Relaxed structures: Sc5InN6

Biaxial strain was applied to Sc5InN6 in the (001) plane. Positive strain is tensile. Indices refer to the conventional cell of the ordered crystal (C2/m). On the cubic axes of the simpler crystal in which Sc and In aren't told apart, (001) is of the type {511}. The atoms and the rest of the lattice relaxed, so that the only stress is the imposed one.

Sc5InN6 (C2/m), -1.6% biaxial strain in the (001) plane, relaxed in PBE (VASP):
{"group": "C2/m", "cell": {"a": 16.412, "b": 3.173, "c": 5.613, "beta": 108.65}, "sites": [["In", "2d", 0, 0.5, 0.5], ["N", "4i", 0.0857, 0.5, 0.9314], ["N", "4i", 0.0869, 0, 0.4149], ["N", "4i", 0.2488, 0.5, 0.7511], ["Sc", "2a", 0, 0, 0], ["Sc", "4i", 0.1671, 0.5, 0.3339], ["Sc", "4i", 0.1672, 0, 0.8352]]}

Sc5InN6 (C2/m), -0.8% biaxial strain in the (001) plane, relaxed in PBE (VASP):
{"group": "C2/m", "cell": {"a": 16.545, "b": 3.198, "c": 5.592, "beta": 108.95}, "sites": [["In", "2d", 0, 0.5, 0.5], ["N", "4i", 0.0855, 0.5, 0.9304], ["N", "4i", 0.0871, 0, 0.4146], ["N", "4i", 0.2488, 0.5, 0.7513], ["Sc", "2a", 0, 0, 0], ["Sc", "4i", 0.1671, 0.5, 0.3339], ["Sc", "4i", 0.1673, 0, 0.835]]}

Sc5InN6 (C2/m), +0.8% biaxial strain in the (001) plane, relaxed in PBE (VASP):
{"group": "C2/m", "cell": {"a": 16.751, "b": 3.25, "c": 5.556, "beta": 109.04}, "sites": [["In", "2d", 0, 0.5, 0.5], ["N", "4i", 0.085, 0.5, 0.2419], ["N", "4i", 0.0877, 0, 0.7619], ["N", "4i", 0.2487, 0.5, 0.7458], ["Sc", "2a", 0, 0, 0], ["Sc", "4i", 0.1669, 0.5, 0], ["Sc", "4i", 0.1675, 0, 0.5005]]}

Sc5InN6 (C2/m), +1.6% biaxial strain in the (001) plane, relaxed in PBE (VASP):
{"group": "C2/m", "cell": {"a": 16.777, "b": 3.276, "c": 5.541, "beta": 108.36}, "sites": [["In", "2d", 0, 0.5, 0.5], ["N", "4i", 0.0847, 0.5, 0.2427], ["N", "4i", 0.0881, 0, 0.7634], ["N", "4i", 0.2486, 0.5, 0.7454], ["Sc", "2a", 0, 0, 0], ["Sc", "4i", 0.1668, 0.5, 0], ["Sc", "4i", 0.1677, 0, 0.5013]]}

Sc5InN6 (C2/m), +1.6% biaxial strain in the (001) plane, other dimensions held, relaxed in PBE (VASP):
{"group": "C2/m", "cell": {"a": 16.886, "b": 3.276, "c": 5.583, "beta": 108.98}, "sites": [["In", "2d", 0, 0.5, 0.5], ["N", "4i", 0.0849, 0.5, 0.2418], ["N", "4i", 0.0878, 0, 0.7621], ["N", "4i", 0.2487, 0.5, 0.7456], ["Sc", "2a", 0, 0, 0], ["Sc", "4i", 0.1668, 0.5, 0.9998], ["Sc", "4i", 0.1677, 0, 0.5007]]}
